Crystal record: KNaRu2O6 (C2/c)

The starting structure is a calculated one from the Alexandria database (agm004944446).

Method
Structure relaxed by PBEsol in our DFT code. Also run on that structure: the hybrid HSE06 (our DFT code).

Computing times, on virtual CPUs of a shared AMD EPYC server
Method | k-points | One run
PBEsol (our DFT code) | 3×3×3 | 77 s on 1 CPU
r2SCAN (our DFT code) | 3×3×3 | 33 s on 2 CPUs
HISS (our DFT code) | 3×3×3 | 81 s on 4 CPUs
HSE06 (our DFT code) | 3×3×3 | 1.7 min on 4 CPUs
HSE06 (VASP) | 2×2×2 | not given
PBEsol+DMFT (w2dynamics) | 6×6×6 | not given
One run is the wall time to compute the 20-atom cell from scratch, at fixed geometry with those k-points, plus any analysis of its bands, orbitals and charges, which differs between methods. Semilocal runs correct the energies, forces and stresses of HISS (our DFT code) and HSE06 (our DFT code) for a coarse k-mesh, and a single run's time leaves them out. DMFT's k-points and times are for primitive cells, which can have fewer atoms, and one run covers its bands and all the iterations of its loop.

The HSE06 k-mesh is coarse, which can put its gap about 0.1 eV off. Bulk KNaRu2O6 was computed with parallel spins. At its relaxed geometry under PBEsol, the lower of two antiparallel starts ends about 30 meV per magnetic atom lower, so the moment, gap and stability given are not the ground state's.

Structure
The crystal is monoclinic (C2/c). Its primitive cell in extended XYZ format, in Å:
20
Lattice="4.0858 -6.6747 -0.0167 4.0858 6.6747 -0.0167 -1.4006 0 6.8409" pbc="T T T"
O 3.632 -2.04 4.034
O 3.139 2.04 2.773
O 2.438 -2.04 6.194
O 4.333 2.04 0.614
O 1.433 0.842 0.816
O 5.338 -0.842 5.992
O 6.038 0.842 2.571
O 0.733 -0.842 4.236
O 0.854 2.748 5.765
O 5.917 -2.748 1.042
O 5.217 2.748 4.463
O 1.554 -2.748 2.345
Na 3.035 2.123 5.114
Na 3.736 -2.123 1.694
K 3.035 -5.797 5.114
K 3.736 5.797 1.694
Ru 4.26 -2.201 5.945
Ru 2.511 2.201 0.862
Ru 1.811 -2.201 4.283
Ru 4.96 2.201 2.525

Stability
At 0 K, PBEsol finds no imaginary vibration at the zone centre.

Properties
Property | Method and value
Band gap (eV) | PBEsol gives 0.18, HSE06 gives 2.24
Formation energy (eV/atom) | PBEsol gives −1.196
Spin moment per atom (μB) | PBEsol gives 0.20, HSE06 gives 0.20
Volume per atom (Å³) | PBEsol gives 18.64

The PBEsol gap is so narrow that the bands may be crossed or inverted. The hybrid HISS in our DFT code disagrees on the band gap, giving 3.22 eV. Dynamical mean-field theory (PBEsol+DMFT in w2dynamics; U = 4.8 eV and J = 0.62 eV on Ru d; a static U of 8 eV on O p) describes the paramagnet at 600 K. Such results depend on U and J, and a gap is typically 0.6 eV off. The paramagnet is an insulator, whose states are 71% Ru d just below the gap and 65% just above. It has a gap of about 0.3 eV and unscreened d moments of up to 0.7 μB.